Relaxed structures: MgCu2SiSe4

In MgCu2SiSe4, one Cu atom in 8 was replaced by Co, Ni or Au. All runs used one cell of 32 atoms, in which the atoms and the lattice relaxed.

Co substituting for Cu in MgCu2SiSe4 (Pmn21), 1 in 8, spin-polarized, relaxed in HSE06:
32
Lattice="-0.0205 6.87 6.5805 -0.009 -6.8133 6.5218 7.9601 0.0215 6.5329" pbc="T T T"
Mg -0.001 -2.367 3.341
Cu 2.022 1.237 3.346
Se 2.142 -1.097 4.124
Cu 6.022 -1.201 6.532
Cu 1.96 -1.194 6.552
Mg 3.958 2.424 6.64
Se 0.015 4.419 7.326
Se 1.826 -5.65 7.437
Se 1.823 1.122 7.407
Se 6.11 1.126 7.384
Se 3.993 -2.067 7.559
Si 3.989 -2.199 9.846
Cu 2.003 1.235 9.836
Cu 5.933 1.248 9.81
Si 3.955 4.671 9.883
Se 4.002 -4.366 10.562
Se 2.132 -1.108 10.624
Se 3.967 2.488 10.572
Se 5.81 -1.071 10.653
Se 5.807 5.763 10.68
Se -0.007 2.13 10.887
Se 7.945 2.121 10.868
Si 7.935 -4.562 13.127
Cu 5.926 -1.168 13.087
Co 1.882 -1.034 13.061
Si 7.942 2.259 13.156
Mg 3.968 2.438 13.17
Se 7.923 -2.383 13.806
Se 6.099 1.15 13.946
Se 3.895 -2.016 14.109
Mg 7.927 -2.337 16.402
Cu 5.941 1.268 16.372

Co substituting for Cu in MgCu2SiSe4 (Pmn21), 1 in 8, spin-polarized, relaxed in PBEsol:
32
Lattice="-0.0361 6.7546 6.5302 -0.0174 -6.6756 6.4477 7.8798 0.0285 6.4561" pbc="T T T"
Mg -0.009 -2.3 3.31
Cu 2.002 1.231 3.303
Se 2.104 -1.029 4.122
Se -0.015 2.024 4.267
Cu 1.941 -1.165 6.492
Cu 5.981 -1.17 6.465
Si -0.03 2.218 6.568
Mg 3.893 2.408 6.571
Se 0.048 4.44 7.248
Se 6.011 1.086 7.33
Se 1.791 -5.623 7.389
Se 3.962 -1.995 7.434
Se 1.805 1.076 7.374
Si 3.945 -2.149 9.736
Cu 1.967 1.215 9.749
Cu 5.871 1.247 9.699
Si 3.891 4.618 9.788
Se 3.964 -4.333 10.431
Se 3.918 2.405 10.438
Se 2.094 -1.053 10.566
Se 5.751 -0.996 10.573
Se 5.751 5.702 10.615
Se -0.022 2.067 10.753
Co 1.838 -0.981 12.9
Si 7.838 -4.473 12.981
Cu 5.834 -1.129 12.954
Mg 3.884 2.376 13.031
Se 7.829 -2.267 13.63
Se 6.01 1.118 13.836
Se 3.79 -1.87 13.91
Mg 7.827 -2.261 16.219
Cu 5.87 1.265 16.201

Co substituting for Cu in MgCu2SiSe4 (Pmn21), 1 in 8, spin-polarized, relaxed in r2SCAN:
32
Lattice="-0.0219 6.819 6.5562 -0.0112 -6.7602 6.4951 7.925 0.0231 6.5051" pbc="T T T"
Mg -0.003 -2.335 3.323
Cu 2.015 1.229 3.33
Se 2.125 -1.07 4.126
Cu 1.952 -1.181 6.524
Cu 6 -1.185 6.505
Mg 3.936 2.398 6.609
Se 0.022 4.421 7.288
Se 1.823 -5.618 7.425
Se 1.821 1.095 7.397
Se 6.073 1.104 7.37
Se 3.977 -2.037 7.508
Si 3.97 -2.182 9.805
Cu 1.989 1.213 9.799
Cu 5.909 1.235 9.767
Si 3.934 4.64 9.841
Se 3.987 -4.362 10.512
Se 3.948 2.44 10.516
Se 2.116 -1.087 10.613
Se 5.789 -1.044 10.627
Se 5.789 5.734 10.657
Se -0.009 2.103 10.824
Se 7.911 2.091 10.805
Cu 5.89 -1.151 13.032
Co 1.863 -1.007 13.017
Si 7.894 -4.524 13.071
Si 7.904 2.241 13.103
Mg 3.949 2.412 13.107
Se 7.883 -2.331 13.74
Se 6.06 1.127 13.908
Se 3.865 -1.978 14.027
Mg 7.891 -2.305 16.332
Cu 5.917 1.253 16.304

Ni substituting for Cu in MgCu2SiSe4 (Pmn21), 1 in 8, spin-polarized, relaxed in HSE06:
32
Lattice="-0.0103 6.8427 6.5581 0.0165 -6.8262 6.5411 7.9708 -0.0076 6.5533" pbc="T T T"
Mg 0.007 -2.366 3.344
Cu 2.013 1.215 3.289
Se 2.15 -1.101 4.134
Cu 1.978 -1.219 6.558
Cu 6.035 -1.227 6.56
Si 0.007 2.226 6.607
Mg 3.979 2.371 6.625
Se 0.044 4.413 7.296
Se 1.826 -5.741 7.409
Se 1.836 1.101 7.4
Se 6.121 1.095 7.401
Se 4.003 -2.088 7.586
Cu 2.02 1.231 9.823
Cu 5.948 1.217 9.828
Si 3.989 -2.213 9.875
Si 3.977 4.628 9.902
Se 4.001 -4.388 10.57
Se 3.984 2.451 10.596
Se 2.142 -1.098 10.65
Se 5.826 -1.101 10.674
Se 5.819 5.738 10.689
Se 0.006 2.107 10.869
Se 7.968 2.084 10.873
Ni 2.03 -1.18 13.057
Cu 5.983 -1.204 13.105
Si 7.975 -4.617 13.153
Mg 3.97 2.383 13.195
Se 7.964 -2.439 13.848
Se 6.131 1.12 13.955
Se 3.976 -2.102 14.151
Mg 7.962 -2.377 16.446
Cu 5.964 1.227 16.381

Ni substituting for Cu in MgCu2SiSe4 (Pmn21), 1 in 8, spin-polarized, relaxed in PBEsol:
32
Lattice="-0.0142 6.7226 6.4934 0.0114 -6.713 6.4834 7.8867 -0.0103 6.4867" pbc="T T T"
Cu 1.989 1.185 3.234
Mg 0.009 -2.324 3.309
Se 2.115 -1.048 4.134
Se 0.001 2.014 4.243
Cu 1.956 -1.203 6.503
Cu 5.985 -1.211 6.505
Si 0.007 2.187 6.544
Mg 3.926 2.353 6.547
Se 0.073 4.41 7.204
Se 1.804 -5.73 7.361
Se 1.834 1.048 7.36
Se 6.03 1.046 7.356
Se 3.968 -2.031 7.474
Cu 1.991 1.203 9.725
Cu 5.89 1.191 9.727
Si 3.939 -2.176 9.782
Si 3.933 4.55 9.806
Se 3.952 -4.375 10.444
Se 3.941 2.347 10.469
Se 5.776 -1.053 10.601
Se 2.113 -1.036 10.609
Se 5.773 5.67 10.621
Se 0 2.022 10.736
Ni 1.977 -1.168 12.925
Si 7.888 -4.555 13.032
Cu 5.892 -1.196 12.977
Mg 3.906 2.299 13.062
Se 7.865 -2.348 13.697
Se 6.053 1.056 13.852
Se 3.885 -1.99 13.977
Cu 5.896 1.192 16.219
Mg 7.887 -2.33 16.291

Ni substituting for Cu in MgCu2SiSe4 (Pmn21), 1 in 8, spin-polarized, relaxed in r2SCAN:
32
Lattice="-0.0127 6.7895 6.5387 0.0226 -6.7675 6.5159 7.9344 -0.0098 6.5333" pbc="T T T"
Mg 0.011 -2.332 3.321
Cu 2.003 1.197 3.272
Se 2.135 -1.078 4.142
Se 0 2.062 4.286
Cu 1.974 -1.201 6.538
Cu 6.012 -1.214 6.543
Si 0.014 2.211 6.581
Mg 3.96 2.347 6.595
Se 0.059 4.422 7.255
Se 1.823 -5.721 7.399
Se 1.839 1.079 7.396
Se 6.082 1.072 7.397
Se 3.988 -2.062 7.542
Si 3.97 -2.195 9.843
Cu 2.01 1.212 9.791
Cu 5.924 1.203 9.795
Si 3.96 4.594 9.874
Se 3.989 -4.384 10.523
Se 2.124 -1.072 10.646
Se 3.967 2.4 10.554
Se 5.809 -1.077 10.655
Se 5.802 5.707 10.68
Se 0.01 2.084 10.814
Ni 2.031 -1.154 13.014
Si 7.942 -4.578 13.107
Cu 5.942 -1.183 13.057
Mg 3.95 2.348 13.147
Se 7.923 -2.384 13.79
Se 6.1 1.102 13.929
Se 3.949 -2.063 14.085
Cu 5.945 1.212 16.325
Mg 7.929 -2.345 16.38

Au substituting for Cu in MgCu2SiSe4 (Pmn21), 1 in 8, relaxed in HSE06:
32
Lattice="-0.0078 6.8637 6.5299 -0.0452 -6.9166 6.5849 7.9709 -0.0041 6.5246" pbc="T T T"
Cu 2.015 1.238 3.274
Mg 0.067 -2.404 3.525
Se 2.203 -1.083 4.166
Cu 5.969 -1.163 6.532
Cu 1.94 -1.257 6.596
Mg 3.985 2.446 6.624
Si -0.012 -4.673 6.679
Se 1.801 -5.809 7.439
Se -0.033 -2.492 7.363
Se 1.838 1.108 7.384
Se 6.132 1.136 7.382
Se 4 -2.156 7.552
Si 4.049 -2.269 9.834
Cu 5.954 1.19 9.809
Cu 2.006 1.393 9.79
Si 4.026 4.652 9.873
Mg 0.014 -2.43 10.003
Se 2.199 -1.033 10.405
Se 3.957 -4.42 10.592
Se 4.013 2.476 10.584
Se 5.867 5.776 10.647
Se 5.844 -1.134 10.682
Se -0.036 2.062 10.909
Se 7.954 2.083 10.859
Au 1.504 -1.602 12.676
Cu 5.935 -1.327 13.124
Si 7.914 2.135 13.149
Mg 3.936 2.31 13.185
Se 6.089 1.007 13.94
Se 7.765 4.269 13.979
Se 3.901 -2.118 14.188
Cu 5.915 1.179 16.373

Au substituting for Cu in MgCu2SiSe4 (Pmn21), 1 in 8, relaxed in PBEsol:
32
Lattice="-0.002 6.7421 6.4456 -0.0623 -6.8054 6.5119 7.9204 0.0037 6.4393" pbc="T T T"
Cu 1.997 1.226 3.231
Mg 0.108 -2.367 3.509
Se 2.203 -1.013 4.157
Cu 5.911 -1.139 6.446
Cu 1.897 -1.239 6.523
Mg 3.95 2.426 6.532
Si -0.032 -4.607 6.616
Se 1.834 1.063 7.314
Se 6.067 1.092 7.311
Se 1.77 -5.777 7.38
Se 3.955 -2.08 7.409
Si 4.043 -2.235 9.703
Cu 5.903 1.154 9.683
Cu 1.981 1.403 9.662
Si 4.024 4.585 9.747
Mg 0.054 -2.386 9.938
Se 2.213 -0.954 10.277
Se 3.914 -4.409 10.436
Se 3.991 2.386 10.431
Se 5.866 5.716 10.531
Se 5.838 -1.094 10.576
Se 7.892 1.994 10.675
Au 1.455 -1.596 12.493
Cu 5.878 -1.328 12.958
Si 7.851 2.092 12.978
Mg 3.89 2.239 13.03
Se 7.872 -2.402 13.722
Se 6.034 0.942 13.79
Se 7.677 4.243 13.801
Se 3.842 -2.01 13.98
Cu 5.865 1.156 16.159
Se 7.869 1.964 17.185

Au substituting for Cu in MgCu2SiSe4 (Pmn21), 1 in 8, relaxed in r2SCAN:
32
Lattice="0.0003 6.8107 6.4971 -0.0547 -6.8714 6.5604 7.9507 0.0022 6.4952" pbc="T T T"
Cu 2.008 1.235 3.265
Mg 0.088 -2.376 3.528
Se 2.204 -1.05 4.172
Cu 5.949 -1.147 6.505
Cu 1.926 -1.248 6.569
Mg 3.984 2.428 6.593
Si -0.012 -4.644 6.664
Se -0.037 -2.449 7.339
Se 1.796 -5.785 7.435
Se 1.844 1.089 7.36
Se 6.114 1.115 7.367
Se 3.987 -2.125 7.495
Cu 1.999 1.408 9.735
Si 4.057 -2.257 9.786
Cu 5.936 1.166 9.764
Si 4.034 4.625 9.822
Mg 0.034 -2.406 9.989
Se 2.217 -0.983 10.338
Se 3.94 -4.419 10.541
Se 4.01 2.435 10.527
Se 5.872 5.752 10.614
Se 5.847 -1.115 10.658
Se -0.035 2.026 10.847
Se 7.926 2.045 10.788
Au 1.401 -1.628 12.526
Cu 5.909 -1.325 13.072
Si 7.887 2.107 13.088
Mg 3.924 2.274 13.124
Se 6.067 0.976 13.901
Se 7.727 4.254 13.926
Se 3.88 -2.084 14.112
Cu 5.903 1.163 16.305
